Relaxed structures: Ge4C

Biaxial strain was applied to Ge4C in the (0001) plane. Positive strain is tensile. Indices refer to the conventional cell of the ordered crystal (R3m). On the cubic axes of the simpler crystal in which C and Ge aren't told apart, (0001) is of the type {111}. The atoms and the rest of the lattice relaxed, so that the only stress is the imposed one.

Ge4C (R3m), relaxed in HSE12:
{"group": "R3m", "cell": {"a": 3.705, "c": 45.999}, "sites": [["C", "3a", 0, 0, 0.3973], ["C", "3a", 0, 0, 0.6007], ["Ge", "3a", 0, 0, 0.1506], ["Ge", "3a", 0, 0, 0.2032], ["Ge", "3a", 0, 0, 0.354], ["Ge", "3a", 0, 0, 0.5575], ["Ge", "3a", 0, 0, 0.7434], ["Ge", "3a", 0, 0, 0.7965], ["Ge", "3a", 0, 0, 0.9469], ["Ge", "3a", 0, 0, 0.9999]]}

Ge4C (R3m), +1% biaxial strain in the (0001) plane, relaxed in r2SCAN:
{"group": "R3m", "cell": {"a": 3.758, "c": 45.917}, "sites": [["C", "3a", 0, 0, 0.3994], ["C", "3a", 0, 0, 0.6027], ["Ge", "3a", 0, 0, 0.0532], ["Ge", "3a", 0, 0, 0.2032], ["Ge", "3a", 0, 0, 0.2566], ["Ge", "3a", 0, 0, 0.4426], ["Ge", "3a", 0, 0, 0.6461], ["Ge", "3a", 0, 0, 0.7967], ["Ge", "3a", 0, 0, 0.8495], ["Ge", "3a", 0, 0, 0]]}

Ge4C (R3m), +1% biaxial strain in the (0001) plane, relaxed in PBEsol:
{"group": "R3m", "cell": {"a": 3.741, "c": 46.042}, "sites": [["C", "3a", 0, 0, 0.399], ["C", "3a", 0, 0, 0.6025], ["Ge", "3a", 0, 0, 0.0002], ["Ge", "3a", 0, 0, 0.0534], ["Ge", "3a", 0, 0, 0.2037], ["Ge", "3a", 0, 0, 0.257], ["Ge", "3a", 0, 0, 0.4421], ["Ge", "3a", 0, 0, 0.6457], ["Ge", "3a", 0, 0, 0.7968], ["Ge", "3a", 0, 0, 0.8494]]}

Ge4C (R3m), +1% biaxial strain in the (0001) plane, relaxed in r2SCAN+SOC:
{"group": "R3m", "cell": {"a": 3.758, "c": 45.915}, "sites": [["C", "3a", 0, 0, 0.3973], ["C", "3a", 0, 0, 0.6006], ["Ge", "3a", 0, 0, 0], ["Ge", "3a", 0, 0, 0.1505], ["Ge", "3a", 0, 0, 0.2033], ["Ge", "3a", 0, 0, 0.3539], ["Ge", "3a", 0, 0, 0.5574], ["Ge", "3a", 0, 0, 0.7434], ["Ge", "3a", 0, 0, 0.7968], ["Ge", "3a", 0, 0, 0.9468]]}

Ge4C (R3m), +1% biaxial strain in the (0001) plane, relaxed in HSE06:
{"group": "R3m", "cell": {"a": 3.752, "c": 45.968}, "sites": [["C", "3a", 0, 0, 0.3993], ["C", "3a", 0, 0, 0.6027], ["Ge", "3a", 0, 0, 0.0532], ["Ge", "3a", 0, 0, 0.2033], ["Ge", "3a", 0, 0, 0.2567], ["Ge", "3a", 0, 0, 0.4426], ["Ge", "3a", 0, 0, 0.6461], ["Ge", "3a", 0, 0, 0.7967], ["Ge", "3a", 0, 0, 0.8495], ["Ge", "3a", 0, 0, 0]]}

Ge4C (R3m), +1% biaxial strain in the (0001) plane, relaxed in HSE12:
{"group": "R3m", "cell": {"a": 3.741, "c": 45.851}, "sites": [["C", "3a", 0, 0, 0.3994], ["C", "3a", 0, 0, 0.6027], ["Ge", "3a", 0, 0, 0.0531], ["Ge", "3a", 0, 0, 0.2033], ["Ge", "3a", 0, 0, 0.2566], ["Ge", "3a", 0, 0, 0.4427], ["Ge", "3a", 0, 0, 0.6461], ["Ge", "3a", 0, 0, 0.7967], ["Ge", "3a", 0, 0, 0.8495], ["Ge", "3a", 0, 0, 0.9999]]}

Ge4C (R3m), +2% biaxial strain in the (0001) plane, relaxed in r2SCAN:
{"group": "R3m", "cell": {"a": 3.795, "c": 45.771}, "sites": [["C", "3a", 0, 0, 0.3994], ["C", "3a", 0, 0, 0.6027], ["Ge", "3a", 0, 0, 0.0532], ["Ge", "3a", 0, 0, 0.203], ["Ge", "3a", 0, 0, 0.2566], ["Ge", "3a", 0, 0, 0.4428], ["Ge", "3a", 0, 0, 0.6462], ["Ge", "3a", 0, 0, 0.7966], ["Ge", "3a", 0, 0, 0.8497], ["Ge", "3a", 0, 0, 0.9998]]}

Ge4C (R3m), +2% biaxial strain in the (0001) plane, relaxed in PBEsol:
{"group": "R3m", "cell": {"a": 3.778, "c": 45.865}, "sites": [["C", "3a", 0, 0, 0.3991], ["C", "3a", 0, 0, 0.6025], ["Ge", "3a", 0, 0, 0], ["Ge", "3a", 0, 0, 0.0534], ["Ge", "3a", 0, 0, 0.2034], ["Ge", "3a", 0, 0, 0.257], ["Ge", "3a", 0, 0, 0.4423], ["Ge", "3a", 0, 0, 0.6459], ["Ge", "3a", 0, 0, 0.7967], ["Ge", "3a", 0, 0, 0.8496]]}

Ge4C (R3m), +2% biaxial strain in the (0001) plane, relaxed in r2SCAN+SOC:
{"group": "R3m", "cell": {"a": 3.795, "c": 45.77}, "sites": [["C", "3a", 0, 0, 0.3994], ["C", "3a", 0, 0, 0.6027], ["Ge", "3a", 0, 0, 0.0532], ["Ge", "3a", 0, 0, 0.203], ["Ge", "3a", 0, 0, 0.2566], ["Ge", "3a", 0, 0, 0.4428], ["Ge", "3a", 0, 0, 0.6462], ["Ge", "3a", 0, 0, 0.7966], ["Ge", "3a", 0, 0, 0.8497], ["Ge", "3a", 0, 0, 0.9998]]}

Ge4C (R3m), +2% biaxial strain in the (0001) plane, relaxed in HSE06:
{"group": "R3m", "cell": {"a": 3.789, "c": 45.824}, "sites": [["C", "3a", 0, 0, 0.3973], ["C", "3a", 0, 0, 0.6006], ["Ge", "3a", 0, 0, 0.0002], ["Ge", "3a", 0, 0, 0.1503], ["Ge", "3a", 0, 0, 0.2034], ["Ge", "3a", 0, 0, 0.3538], ["Ge", "3a", 0, 0, 0.5573], ["Ge", "3a", 0, 0, 0.7433], ["Ge", "3a", 0, 0, 0.7969], ["Ge", "3a", 0, 0, 0.9468]]}

Ge4C (R3m), +2% biaxial strain in the (0001) plane, relaxed in HSE12:
{"group": "R3m", "cell": {"a": 3.778, "c": 45.708}, "sites": [["C", "3a", 0, 0, 0.3994], ["C", "3a", 0, 0, 0.6027], ["Ge", "3a", 0, 0, 0.0531], ["Ge", "3a", 0, 0, 0.2031], ["Ge", "3a", 0, 0, 0.2566], ["Ge", "3a", 0, 0, 0.4429], ["Ge", "3a", 0, 0, 0.6463], ["Ge", "3a", 0, 0, 0.7966], ["Ge", "3a", 0, 0, 0.8497], ["Ge", "3a", 0, 0, 0.9998]]}

Ge4C (R3m), +3% biaxial strain in the (0001) plane, relaxed in r2SCAN:
{"group": "R3m", "cell": {"a": 3.832, "c": 45.631}, "sites": [["C", "3a", 0, 0, 0.3994], ["C", "3a", 0, 0, 0.6027], ["Ge", "3a", 0, 0, 0.0532], ["Ge", "3a", 0, 0, 0.2028], ["Ge", "3a", 0, 0, 0.2566], ["Ge", "3a", 0, 0, 0.443], ["Ge", "3a", 0, 0, 0.6463], ["Ge", "3a", 0, 0, 0.7965], ["Ge", "3a", 0, 0, 0.8498], ["Ge", "3a", 0, 0, 0.9996]]}

Ge4C (R3m), +3% biaxial strain in the (0001) plane, relaxed in PBEsol:
{"group": "R3m", "cell": {"a": 3.815, "c": 45.7}, "sites": [["C", "3a", 0, 0, 0.3975], ["C", "3a", 0, 0, 0.6009], ["Ge", "3a", 0, 0, 0.0001], ["Ge", "3a", 0, 0, 0.1503], ["Ge", "3a", 0, 0, 0.2034], ["Ge", "3a", 0, 0, 0.354], ["Ge", "3a", 0, 0, 0.5575], ["Ge", "3a", 0, 0, 0.743], ["Ge", "3a", 0, 0, 0.7968], ["Ge", "3a", 0, 0, 0.9466]]}

Ge4C (R3m), +3% biaxial strain in the (0001) plane, relaxed in r2SCAN+SOC:
{"group": "R3m", "cell": {"a": 3.832, "c": 45.629}, "sites": [["C", "3a", 0, 0, 0.3973], ["C", "3a", 0, 0, 0.6006], ["Ge", "3a", 0, 0, 0.0004], ["Ge", "3a", 0, 0, 0.1502], ["Ge", "3a", 0, 0, 0.2035], ["Ge", "3a", 0, 0, 0.3537], ["Ge", "3a", 0, 0, 0.557], ["Ge", "3a", 0, 0, 0.7434], ["Ge", "3a", 0, 0, 0.7972], ["Ge", "3a", 0, 0, 0.9468]]}

Ge4C (R3m), +3% biaxial strain in the (0001) plane, relaxed in HSE06:
{"group": "R3m", "cell": {"a": 3.826, "c": 45.684}, "sites": [["C", "3a", 0, 0, 0.3994], ["C", "3a", 0, 0, 0.6027], ["Ge", "3a", 0, 0, 0.0532], ["Ge", "3a", 0, 0, 0.2029], ["Ge", "3a", 0, 0, 0.2567], ["Ge", "3a", 0, 0, 0.4429], ["Ge", "3a", 0, 0, 0.6463], ["Ge", "3a", 0, 0, 0.7965], ["Ge", "3a", 0, 0, 0.8498], ["Ge", "3a", 0, 0, 0.9996]]}

Ge4C (R3m), +3% biaxial strain in the (0001) plane, relaxed in HSE12:
{"group": "R3m", "cell": {"a": 3.816, "c": 45.57}, "sites": [["C", "3a", 0, 0, 0.3973], ["C", "3a", 0, 0, 0.6005], ["Ge", "3a", 0, 0, 0.0004], ["Ge", "3a", 0, 0, 0.1502], ["Ge", "3a", 0, 0, 0.2035], ["Ge", "3a", 0, 0, 0.3536], ["Ge", "3a", 0, 0, 0.557], ["Ge", "3a", 0, 0, 0.7434], ["Ge", "3a", 0, 0, 0.7972], ["Ge", "3a", 0, 0, 0.9468]]}

Ge4C (R3m), +3% biaxial strain in the (0001) plane, other dimensions held, relaxed in r2SCAN:
{"group": "R3m", "cell": {"a": 3.832, "c": 46.07}, "sites": [["C", "3a", 0, 0, 0.3996], ["C", "3a", 0, 0, 0.6028], ["Ge", "3a", 0, 0, 0.0532], ["Ge", "3a", 0, 0, 0.2029], ["Ge", "3a", 0, 0, 0.2566], ["Ge", "3a", 0, 0, 0.4428], ["Ge", "3a", 0, 0, 0.6462], ["Ge", "3a", 0, 0, 0.7965], ["Ge", "3a", 0, 0, 0.8497], ["Ge", "3a", 0, 0, 0.9997]]}

Ge4C (R3m), +3% biaxial strain in the (0001) plane, other dimensions held, relaxed in PBEsol:
{"group": "R3m", "cell": {"a": 3.815, "c": 46.231}, "sites": [["C", "3a", 0, 0, 0.3973], ["C", "3a", 0, 0, 0.6007], ["Ge", "3a", 0, 0, 0.0001], ["Ge", "3a", 0, 0, 0.1504], ["Ge", "3a", 0, 0, 0.2034], ["Ge", "3a", 0, 0, 0.3541], ["Ge", "3a", 0, 0, 0.5577], ["Ge", "3a", 0, 0, 0.743], ["Ge", "3a", 0, 0, 0.7967], ["Ge", "3a", 0, 0, 0.9466]]}

Ge4C (R3m), +3% biaxial strain in the (0001) plane, other dimensions held, relaxed in r2SCAN+SOC:
{"group": "R3m", "cell": {"a": 3.832, "c": 46.068}, "sites": [["C", "3a", 0, 0, 0.3972], ["C", "3a", 0, 0, 0.6004], ["Ge", "3a", 0, 0, 0.0003], ["Ge", "3a", 0, 0, 0.1503], ["Ge", "3a", 0, 0, 0.2035], ["Ge", "3a", 0, 0, 0.3538], ["Ge", "3a", 0, 0, 0.5572], ["Ge", "3a", 0, 0, 0.7434], ["Ge", "3a", 0, 0, 0.7971], ["Ge", "3a", 0, 0, 0.9468]]}

Ge4C (R3m), +3% biaxial strain in the (0001) plane, other dimensions held, relaxed in HSE06:
{"group": "R3m", "cell": {"a": 3.826, "c": 46.117}, "sites": [["C", "3a", 0, 0, 0.3995], ["C", "3a", 0, 0, 0.6028], ["Ge", "3a", 0, 0, 0.0532], ["Ge", "3a", 0, 0, 0.203], ["Ge", "3a", 0, 0, 0.2567], ["Ge", "3a", 0, 0, 0.4428], ["Ge", "3a", 0, 0, 0.6462], ["Ge", "3a", 0, 0, 0.7965], ["Ge", "3a", 0, 0, 0.8497], ["Ge", "3a", 0, 0, 0.9997]]}

Ge4C (R3m), +3% biaxial strain in the (0001) plane, other dimensions held, relaxed in HSE12:
{"group": "R3m", "cell": {"a": 3.816, "c": 45.998}, "sites": [["C", "3a", 0, 0, 0.3972], ["C", "3a", 0, 0, 0.6004], ["Ge", "3a", 0, 0, 0.0004], ["Ge", "3a", 0, 0, 0.1503], ["Ge", "3a", 0, 0, 0.2035], ["Ge", "3a", 0, 0, 0.3537], ["Ge", "3a", 0, 0, 0.5571], ["Ge", "3a", 0, 0, 0.7434], ["Ge", "3a", 0, 0, 0.7971], ["Ge", "3a", 0, 0, 0.9469]]}
